Crystal record: TaNbCrC3 (Imm2)

This crystal was modelled from TaNbWC3 (Imm2; itself made from TaC by substitution) by replacing W by Cr.

VASP relaxed the cell in PBEsol, with PBE PAW potentials (C, Cr_pv, Nb_sv, Ta_pv), a 520 eV cutoff, Gaussian smearing of 0.1 eV. A copy was also relaxed with the machine-learned potential PET-OMat-S.

Computing times, on virtual CPUs of a shared server
Method | k-points | One run
PBEsol (VASP) | 12×12×12 | 4.2 min on 6 CPUs
PET-OMat-S | n/a | 1 s on 1 CPU
One run is the wall time to compute the 6-atom cell from scratch, at fixed geometry with those k-points, plus any analysis of its bands, orbitals and charges, which differs between methods.

The formation energy's elemental references include diamond-cubic C. The plasma energy is the unscreened one, from the bands' slopes on the Fermi surface, which was sampled on a fine grid of its own, and not on the k-mesh. It is not the plasmon's energy, which is shifted by transitions between bands. Among metals that have been measured, Drude fits to optical data mostly come within 10% of such values for simple and noble metals. They are up to about 40% lower for transition metals and their compounds, and lower still for strongly correlated ones. The mean over directions is a root mean square. Spin-orbit coupling can matter with Ta: in tests on metals with 5d elements, it lowered the plasma energy by 5% typically and 17% at most. Bulk TaNbCrC3 was computed with parallel spins. At its relaxed geometry under PBEsol, one antiparallel start ends about 100 meV per magnetic atom higher, and no other order was tried.

Property | PBEsol | PET-OMat-S
Formation energy (eV/atom) | −0.349 | −0.288
Spin moment per atom (μB) | 0.33 | n/a
Volume per atom (Å³) | 10.32 | 10.67
Drude plasma energy (mean over directions), in eV | 4.82 | n/a

It has no band gap in PBEsol.

At 0 K, PET-OMat-S finds no imaginary vibration in a supercell of 48 atoms.

The crystal is orthorhombic (Imm2). Its primitive cell in POSCAR format:
TaNbCrC3
1.0
-3.0936 0 0
0 4.3708 0
1.5468 -2.1854 -4.5775
C Nb Ta Cr
3 1 1 1
Direct
0.9987 0.4987 0.9973
0.6605 0.1605 0.321
0.3407 0.8407 0.6813
0.6637 0.6637 0.3275
0.3348 0.3348 0.6695
0.0017 0.0017 0.0033